Crystal record: Zn2NI (P3m1)

The starting structure is that of ZnS (P6_3mc), with S replaced by equal parts of N and I in one ordered arrangement.

How was it computed?
GPAW relaxed the cell in PBE+D3(BJ), with GPAW's PBE PAW data sets, plane waves to 850 eV, Gaussian smearing of 0.02 eV, D3(BJ) dispersion. That geometry also served for G0W0@PBE (VASP). A copy was also relaxed with the machine-learned potential PET-OMAD-S+D3(BJ).

Computing times, on virtual CPUs of a shared server
Method | k-points | One run
PBE+D3(BJ) (GPAW) | 9×9×4 | 59 s on 2 CPUs
r2SCAN+D4 (VASP) | 9×9×4 | not given
HSE06 (VASP) | 5×5×2 | not given
G0W0@PBE (VASP) | 4×4×2 | not given
PET-OMAD-S+D3(BJ) | n/a | under 1 s on 1 CPU
One run is the wall time to compute the 4-atom cell from scratch, at fixed geometry with those k-points, plus any analysis of its bands, orbitals and charges, which differs between methods.

The G0W0@PBE gap is rough, as its k-mesh is coarse. Spin-orbit coupling is left out of the properties listed below, though the crystal holds I. The formation energy's elemental references include the I2 molecule.

What does the calculation predict?
Method | Band gap (eV) | Formation energy (eV/atom) | Volume per atom (Å³) | Bulk modulus (GPa)
PBE+D3(BJ) | 0.23 | −0.030 | 19.53 | n/a
G0W0@PBE | 0.75 | n/a | n/a | n/a
PET-OMAD-S+D3(BJ) | n/a | −0.099 | 18.48 | 58

The PBE+D3(BJ) gap is so narrow that the bands may be crossed or inverted. The hybrid HSE06 in the program VASP disagrees on the band gap, giving 1.26 eV. G0W0@PBE in the program ABINIT has no result, as it failed a test of convergence.

What has been measured?
A sample of this composition has been made, with a cell that fits Pnma (quoted by Li et al., 2016).

What is known of its stability?
At 0 K, PBE+D3(BJ) finds no imaginary vibration at the zone centre, though PET-OMAD-S+D3(BJ) finds a vibration that is very soft or unstable.

Where are the atoms?
The crystal is trigonal (P3m1). Its primitive cell in extended XYZ format, in Å:
4
Lattice="3.6168 0 0 -1.8084 3.1322 0 0 0 6.8958" pbc="T T T"
N 1.808 1.044 6.068
Zn 0 2.088 6.264
Zn 1.808 1.044 4.183
I 0 2.088 2.448